Ti9InGa2N3 (P-3m1)

Ti9InGa2N3 was built from Ti3InN (Pm-3m) by replacing 66.7% of the In by Ga in an ordered pattern.

How was it computed?
PBEsol: plane-wave DFT (VASP), gave the structure
SevenNet-0: machine-learned potential, relaxed for itself
r2SCAN: meta-GGA DFT (VASP), relaxed for itself

Computing times, on virtual CPUs of a shared Intel Xeon server
Method | k-points | One run
PBEsol (VASP) | 6×6×4 | not given
r2SCAN (VASP) | 6×6×4 | not given
TASK (VASP) | 6×6×4 | not given
SevenNet-0 | n/a | under 1 s on 1 CPU
PBEsol+DMFT (w2dynamics) | 6×6×6 | 13 min on 8 CPUs
One run is the wall time to compute the 15-atom cell from scratch, at fixed geometry with those k-points, plus any analysis of its bands, orbitals and charges, which differs between methods. DMFT's k-points and times are for primitive cells, which can have fewer atoms, and one run covers its bands and all the iterations of its loop.

A machine-learned potential finds that this structure, once disturbed, distorts and gains at least 15 meV per atom. The density of states is a broadened average over interpolated bands, and can be 20% or more from the value at the Fermi level itself.

What does the calculation predict?
Method | Formation energy (eV/atom) | Volume per atom (Å³) | Bulk modulus (GPa) | Density of states within 0.4 eV of E_F (states/eV per atom)
PBEsol | −1.060 | 13.73 | n/a | 1.07
SevenNet-0 | −1.033 | 14.19 | 148 | n/a
r2SCAN | −1.042 | 14.08 | n/a | 1.06

It has no band gap in PBEsol, and the states at the Fermi level are mainly Ti d. Dynamical mean-field theory (PBEsol+DMFT in w2dynamics; U = 4.6 eV and J = 0.57 eV on Ti d; a static U of 6 eV on N p) describes the paramagnet at 600 K. Such results depend on U and J, and some true Mott insulators stay metals. The paramagnet is a Fermi liquid. It has a mass enhancement of 1.3 and no large unscreened d moment.

What is known of its stability?
At 0 K, SevenNet-0 finds no imaginary vibration in a supercell of 60 atoms.

Where are the atoms?
data_Ti9InGa2N3
_symmetry_space_group_name_H-M 'P-3m1'
_symmetry_Int_Tables_number 164
_cell_length_a 5.802
_cell_length_b 5.802
_cell_length_c 7.065
_cell_angle_alpha 90
_cell_angle_beta 90
_cell_angle_gamma 120
loop_
_atom_site_label
_atom_site_fract_x
_atom_site_fract_y
_atom_site_fract_z
N1 0.6667 0.3333 0.3335
N2 0 0 0
Ti1 0.3376 0.1688 0.1618
Ti2 0 0.5 0.5
Ga1 0.3333 0.6667 0.1692
In1 0 0 0.5